Crystal record: Na2Sn2Cl3I3 (Pmmm)

This crystal was modelled from Cs2Pb2Cl3I3 (Pmmm; itself made from CsPbI3 by substitution) by replacing Pb by Sn, then replacing Cs by Na.

We optimised the atoms and lattice with plane-wave PBE in GPAW, keeping the symmetry. For comparison we relaxed it with the machine-learned potential PET-OMat-S+D3(BJ).

Computing times, on virtual CPUs of a shared server
Method | k-points | One run
PBE (GPAW) | 5×5×2 | 7.1 min on 2 CPUs
PET-OMat-S+D3(BJ) | n/a | under 1 s on 1 CPU
One run is the wall time to compute the 10-atom cell from scratch, at fixed geometry with those k-points, plus any analysis of its bands, orbitals and charges, which differs between methods.

A machine-learned potential finds that this structure, once disturbed, distorts and gains at least 165 meV per atom. The formation energy's elemental references include the I2 molecule.

data_Na2Sn2Cl3I3
_symmetry_space_group_name_H-M 'Pmmm'
_symmetry_Int_Tables_number 47
_cell_length_a 5.458
_cell_length_b 5.933
_cell_length_c 12.673
_cell_angle_alpha 90
_cell_angle_beta 90
_cell_angle_gamma 90
loop_
_atom_site_label
_atom_site_fract_x
_atom_site_fract_y
_atom_site_fract_z
Cl1 0.5 0 0
Cl2 0 0.5 0.5
Cl3 0.5 0 0.5
I1 0 0 0.2548
I2 0 0.5 0
Na1 0.5 0.5 0.2961
Sn1 0 0 0
Sn2 0 0 0.5

Na has 4 Cl at 3.76 to 3.93 and 4 I at 4.06 Å.

Property | PBE | PET-OMat-S+D3(BJ)
Formation energy (eV/atom) | −0.966 | −1.117
Volume per atom (Å³) | 41.04 | 39.54

It has no band gap in PBE. Local-orbital PBE in the program CP2K has no result, as its relaxation didn't settle in 14 steps.

At 0 K, PET-OMat-S+D3(BJ) finds it unstable, with imaginary vibration at the zone centre (down to 88i cm⁻¹).